Cubic ZrPd5 from first principles

The starting structure is that of ZrCu5 (F-43m), with Cu replaced by Pd.

Structure relaxed by PBE in the program GPAW. Relaxed separately: the machine-learned potential PET-OMat-S.

Computing times, on virtual CPUs of a shared server
Method | k-points | One run
PBE (GPAW) | 10×10×10 | 2.5 min on 2 CPUs
rSCAN (VASP) | 10×10×10 | not given
PET-OMat-S | n/a | under 1 s on 1 CPU
One run is the wall time to compute the 6-atom cell from scratch, at fixed geometry with those k-points, plus any analysis of its bands, orbitals and charges, which differs between methods.

A machine-learned potential finds that this structure, once disturbed, distorts and gains at least 151 meV per atom. The density of states is a broadened average over interpolated bands, and can be 20% or more from the value at the Fermi level itself.

data_ZrPd5
_symmetry_space_group_name_H-M 'F-43m'
_symmetry_Int_Tables_number 216
_cell_length_a 7.362
_cell_length_b 7.362
_cell_length_c 7.362
_cell_angle_alpha 90
_cell_angle_beta 90
_cell_angle_gamma 90
loop_
_atom_site_label
_atom_site_fract_x
_atom_site_fract_y
_atom_site_fract_z
Zr1 0 0 0
Pd1 0.25 0.25 0.25
Pd2 0.1247 0.1247 0.6247

Formation energy (eV/atom): PBE gives −0.415, PET-OMat-S gives −0.412
Volume per atom (Å³): PBE gives 16.62, PET-OMat-S gives 16.61
Bulk modulus (GPa): PET-OMat-S gives 159
Density of states at E_F (states/eV per atom): PBE gives 0.73

It has no band gap in PBE, and the states at the Fermi level are mainly Pd d.

At 0 K, PET-OMat-S finds it unstable, with imaginary vibration at the zone centre (down to 49i cm⁻¹).